Relaxed structures: In2Ga3AlSb6

Biaxial strain was applied to In2Ga3AlSb6 in the (100) plane. Positive strain is tensile. Indices refer to the conventional cell of the ordered crystal (Pmm2). On the tetragonal axes of the simpler crystal in which Al and In aren't told apart, (100) is of the type {100}. The atoms and the rest of the lattice relaxed, so that the only stress is the imposed one.

In2Ga3AlSb6 (Pmm2), -2.4% biaxial strain in the (100) plane, relaxed in PBEsol (VASP):
{"group": "Pmm2", "cell": {"a": 4.51, "b": 12.979, "c": 6.109}, "sites": [["Al", "1d", 0.5, 0.5, 0.4972], ["Ga", "1a", 0, 0, 0.9942], ["Ga", "2g", 0, 0.3386, 0.9975], ["In", "2h", 0.5, 0.1704, 0.4955], ["Sb", "1b", 0, 0.5, 0.2609], ["Sb", "1c", 0.5, 0, 0.7667], ["Sb", "2g", 0, 0.1686, 0.2315], ["Sb", "2h", 0.5, 0.3417, 0.7659]]}

In2Ga3AlSb6 (Pmm2), -1.2% biaxial strain in the (100) plane, relaxed in PBEsol (VASP):
{"group": "Pmm2", "cell": {"a": 4.464, "b": 13.139, "c": 6.184}, "sites": [["Al", "1d", 0.5, 0.5, 0.4995], ["Ga", "1a", 0, 0, 0.9965], ["Ga", "2g", 0, 0.3385, 0.9995], ["In", "2h", 0.5, 0.1704, 0.4978], ["Sb", "1b", 0, 0.5, 0.2586], ["Sb", "1c", 0.5, 0, 0.7643], ["Sb", "2g", 0, 0.1687, 0.2296], ["Sb", "2h", 0.5, 0.3416, 0.7636]]}

In2Ga3AlSb6 (Pmm2), +1.2% biaxial strain in the (100) plane, relaxed in PBEsol (VASP):
{"group": "Pmm2", "cell": {"a": 4.383, "b": 13.458, "c": 6.334}, "sites": [["Al", "1d", 0.5, 0.5, 0.5028], ["Ga", "1a", 0, 0, 0.0008], ["Ga", "2g", 0, 0.3385, 0.0026], ["In", "2h", 0.5, 0.1705, 0.5025], ["Sb", "1b", 0, 0.5, 0.255], ["Sb", "1c", 0.5, 0, 0.76], ["Sb", "2g", 0, 0.1688, 0.2262], ["Sb", "2h", 0.5, 0.3416, 0.7595]]}

In2Ga3AlSb6 (Pmm2), +2.4% biaxial strain in the (100) plane, relaxed in PBEsol (VASP):
{"group": "Pmm2", "cell": {"a": 4.355, "b": 13.618, "c": 6.41}, "sites": [["Al", "1d", 0.5, 0.5, 0.5039], ["Ga", "1a", 0, 0, 0.0019], ["Ga", "2g", 0, 0.3382, 0.0035], ["In", "2h", 0.5, 0.1705, 0.504], ["Sb", "1b", 0, 0.5, 0.2536], ["Sb", "1c", 0.5, 0, 0.7588], ["Sb", "2g", 0, 0.1688, 0.2254], ["Sb", "2h", 0.5, 0.3415, 0.7581]]}

In2Ga3AlSb6 (Pmm2), +2.4% biaxial strain in the (100) plane, other dimensions held, relaxed in PBEsol (VASP):
{"group": "Pmm2", "cell": {"a": 4.423, "b": 13.618, "c": 6.41}, "sites": [["Al", "1d", 0.5, 0.5, 0.5033], ["Ga", "1a", 0, 0, 0.0007], ["Ga", "2g", 0, 0.3383, 0.0026], ["In", "2h", 0.5, 0.1704, 0.5025], ["Sb", "1b", 0, 0.5, 0.255], ["Sb", "1c", 0.5, 0, 0.7597], ["Sb", "2g", 0, 0.1687, 0.2266], ["Sb", "2h", 0.5, 0.3414, 0.759]]}
